Relaxed structures: TiMoSTe3

In TiMoSTe3, a fraction x of the Mo atoms was replaced by W. Every composition used one cell of 12 atoms with 2 of these sites, and the atoms and the lattice relaxed.

TiMoSTe3 (Cm), relaxed in r2SCAN+rVV10:
{"group": "Cm", "cell": {"a": 6.134, "b": 3.543, "c": 13.621, "beta": 90.01}, "sites": [["Mo", "2a", 0.1667, 0.5, 0.7589], ["S", "2a", 0.1667, 0.5, 0.1308], ["Te", "2a", 0.1668, 0.5, 0.3672], ["Te", "2a", 0.3333, 0, 0.627], ["Te", "2a", 0.3334, 0, 0.8905], ["Ti", "2a", 0.3332, 0, 0.2256]]}

TiMoSTe3 (Cm), relaxed in rVV10:
{"group": "Cm", "cell": {"a": 6.221, "b": 3.594, "c": 13.605, "beta": 90.02}, "sites": [["Mo", "2a", 0.1668, 0.5, 0.7595], ["S", "2a", 0.1667, 0.5, 0.1295], ["Te", "2a", 0.1667, 0.5, 0.3686], ["Te", "2a", 0.3333, 0, 0.6249], ["Te", "2a", 0.3335, 0, 0.8936], ["Ti", "2a", 0.3331, 0, 0.224]]}

Ti2MoWS2Te6 (Cm), relaxed in rVV10:
{"group": "Cm", "cell": {"a": 27.931, "b": 3.594, "c": 6.22, "beta": 102.85}, "sites": [["Mo", "2a", 0.1202, 0.5, 0.2881], ["S", "2a", 0.4353, 0, 0.1019], ["S", "2a", 0.4354, 0.5, 0.602], ["Te", "2a", 0.053, 0, 0.3862], ["Te", "2a", 0.0532, 0.5, 0.8871], ["Te", "2a", 0.1874, 0.5, 0.0212], ["Te", "2a", 0.1876, 0, 0.5206], ["Te", "2a", 0.3158, 0, 0.9823], ["Te", "2a", 0.3159, 0.5, 0.4826], ["Ti", "2a", 0.388, 0.5, 0.221], ["Ti", "2a", 0.3881, 0, 0.7211], ["W", "2a", 0.1202, 0, 0.7859]]}

TiWSTe3 (Cm), relaxed in r2SCAN+rVV10:
{"group": "Cm", "cell": {"a": 6.129, "b": 3.54, "c": 13.641, "beta": 90.04}, "sites": [["S", "2a", 0.1665, 0.5, 0.1308], ["Te", "2a", 0.1667, 0.5, 0.367], ["Te", "2a", 0.3333, 0, 0.6268], ["Te", "2a", 0.3337, 0, 0.8908], ["Ti", "2a", 0.333, 0, 0.2257], ["W", "2a", 0.1668, 0.5, 0.7589]]}

TiWSTe3 (Cm), relaxed in rVV10:
{"group": "Cm", "cell": {"a": 6.216, "b": 3.592, "c": 13.634, "beta": 90.05}, "sites": [["S", "2a", 0.1665, 0.5, 0.1295], ["Te", "2a", 0.1664, 0.5, 0.3683], ["Te", "2a", 0.3334, 0, 0.6247], ["Te", "2a", 0.3339, 0, 0.8939], ["Ti", "2a", 0.3327, 0, 0.2241], ["W", "2a", 0.1671, 0.5, 0.7595]]}
